TiRhCu (I4mm)

TiRhCu was built from TiNiCu (I4mm) by replacing Ni by Rh.

How was it computed?
We optimised the atoms and lattice with plane-wave r2SCAN in our DFT code, keeping the symmetry. For comparison we relaxed it with PBEsol (our DFT code).

Computing times, on virtual CPUs of a shared AMD EPYC server
Method | k-points | One run
r2SCAN (our DFT code) | 12×12×12 | 41 s on 1 CPU
r2SCAN (VASP) | 12×12×12 | not given
PBEsol (our DFT code) | 12×12×12 | 23 s on 1 CPU
r2SCAN-L (VASP) | 12×12×12 | not given
r2SCAN+rVV10 (our DFT code) | 12×12×12 | 20 s on 1 CPU
HSE06 (our DFT code) | 11×11×11 | 30 s on 6 CPUs
RPA@r2SCAN (VASP) | n/a | not given
One run is the wall time to compute the 3-atom cell from scratch, at fixed geometry with those k-points, plus any analysis of its bands, orbitals and charges, which differs between methods. The RPA's time for a cell covers about twenty starts of its program, on the primitive cell and several k-meshes, which count as one run.

The plasma energy is the unscreened one, from the bands' slopes on the Fermi surface, which was sampled on a fine grid of its own, and not on the k-mesh. It is not the plasmon's energy, which is shifted by transitions between bands. Among metals that have been measured, Drude fits to optical data mostly come within 10% of such values for simple and noble metals. They are up to about 40% lower for transition metals and their compounds, and lower still for strongly correlated ones. The mean over directions is a root mean square. The product ρλ of resistivity and mean free path follows from the Fermi surface alone, which was sampled on a fine grid of its own, and not on the k-mesh. It assumes one mean free path λ for all electrons, and gives neither ρ nor λ by itself. The smaller it is, the less resistivity a thin film's or wire's surfaces add. As a guide to real films it is rough: among metals that have been measured, fits to resistivity against thickness match it for some, and are larger for most, at times tenfold. The mean over directions is a harmonic one.

Where are the atoms?
The crystal is tetragonal (I4mm). Its primitive cell in extended XYZ format, in Å:
3
Lattice="-3.1584 0 0 0 3.1584 0 1.5792 -1.5792 -4.1356" pbc="T T T"
Ti -1.579 1.579 -4.113
Rh -1.579 1.579 -1.289
Cu 0 0 -2.725

What does the calculation predict?
Formation energy (eV/atom): r2SCAN gives −0.523, PBEsol gives −0.478
Volume per atom (Å³): r2SCAN gives 13.75, PBEsol gives 13.53
Drude plasma energy (mean over directions), in eV: r2SCAN gives 3.10, PBEsol gives 3.18
Resistivity times mean free path, ρλ (mean over directions), in 10⁻¹⁶ Ω m²: r2SCAN gives 22.8, PBEsol gives 19.8

It has no band gap in r2SCAN, and the states at the Fermi level are mainly Ti d and Rh d. It has none in HSE06 either.

What is known of its stability?
At 0 K, PBEsol finds it unstable against strain. The RPA's numerical error is about 5 meV per atom in a crystal with a clear gap and 15 in one without, or at times three times that, so it doesn't resolve smaller differences. In RPA@r2SCAN (VASP), at the r2SCAN geometry, this crystal's formation energy from the elements is −0.479 eV/atom.